Relaxed structures: Sc2O3

The amount of Pb in Sc2O3 was varied, by putting it in place of one Sc atom in cells of 70, 40 and 10 atoms. In each cell the atoms and the lattice relaxed.

Pb substituting for Sc in Sc2O3 (R-3c), 3.57% Pb, spin-polarized, relaxed in PBE:
{"group": "R3", "cell": {"a": 14.249, "c": 14.372}, "sites": [["O", "9b", 0.0068, 0.3237, 0.4157], ["O", "9b", 0.0155, 0.6704, 0.2502], ["O", "9b", 0.0376, 0.8906, 0.583], ["O", "9b", 0.0378, 0.5705, 0.4181], ["O", "9b", 0.04, 0.9076, 0.2555], ["O", "9b", 0.052, 0.562, 0.0835], ["O", "9b", 0.0582, 0.5867, 0.7508], ["O", "9b", 0.0607, 0.9097, 0.9193], ["O", "9b", 0.128, 0.0417, 0.75], ["O", "9b", 0.133, 0.3666, 0.917], ["O", "9b", 0.1368, 0.3897, 0.5812], ["O", "9b", 0.1477, 0.0379, 0.4171], ["O", "9b", 0.1572, 0.3858, 0.2495], ["O", "9b", 0.173, 0.0682, 0.0826], ["Pb", "3a", 0, 0, 0.1329], ["Sc", "3a", 0, 0, 0.356], ["Sc", "3a", 0, 0, 0.6437], ["Sc", "3a", 0, 0, 0.8558], ["Sc", "9b", 0.0468, 0.2382, 0.8099], ["Sc", "9b", 0.0473, 0.2373, 0.5221], ["Sc", "9b", 0.0493, 0.2388, 0.3109], ["Sc", "9b", 0.051, 0.2436, 0.0205], ["Sc", "9b", 0.1393, 0.715, 0.8571], ["Sc", "9b", 0.1432, 0.714, 0.1438], ["Sc", "9b", 0.1436, 0.717, 0.6435], ["Sc", "9b", 0.1442, 0.7151, 0.356]]}

Pb substituting for Sc in Sc2O3 (R-3c), 6.25% Pb, spin-polarized, relaxed in PBE:
{"group": "R3", "cell": {"a": 10.808, "c": 14.403}, "sites": [["O", "9b", 0.001, 0.6491, 0.2486], ["O", "9b", 0.0023, 0.3515, 0.7517], ["O", "9b", 0.0058, 0.1588, 0.2553], ["O", "9b", 0.016, 0.81, 0.0823], ["O", "9b", 0.0183, 0.1824, 0.5831], ["O", "9b", 0.1496, 0.1469, 0.7494], ["O", "9b", 0.1679, 0.4852, 0.5856], ["O", "9b", 0.1689, 0.6815, 0.0844], ["Pb", "3a", 0, 0, 0.1332], ["Sc", "3a", 0, 0, 0.3556], ["Sc", "3a", 0, 0, 0.6444], ["Sc", "3a", 0, 0, 0.856], ["Sc", "9b", 0.0002, 0.5012, 0.1429], ["Sc", "9b", 0.0058, 0.501, 0.3539], ["Sc", "9b", 0.1653, 0.831, 0.9768], ["Sc", "9b", 0.1691, 0.3386, 0.1898]]}

Pb substituting for Sc in Sc2O3 (R-3c), 25% Pb, spin-polarized, relaxed in PBE:
10
Lattice="-2.7637 4.7869 0 5.5274 0 0 -2.7637 -1.5956 -4.8792" pbc="T T T"
Sc -2.764 1.596 -4.668
O 1.542 0.246 -3.655
O -0.984 1.212 -3.655
O -3.322 3.329 -3.655
Pb 0 3.191 -2.997
Sc 0 0 -2.074
O 3.677 -0.123 -1.124
O 0.819 1.664 -1.124
O -1.732 3.246 -1.124
Sc 2.764 1.596 -0.321
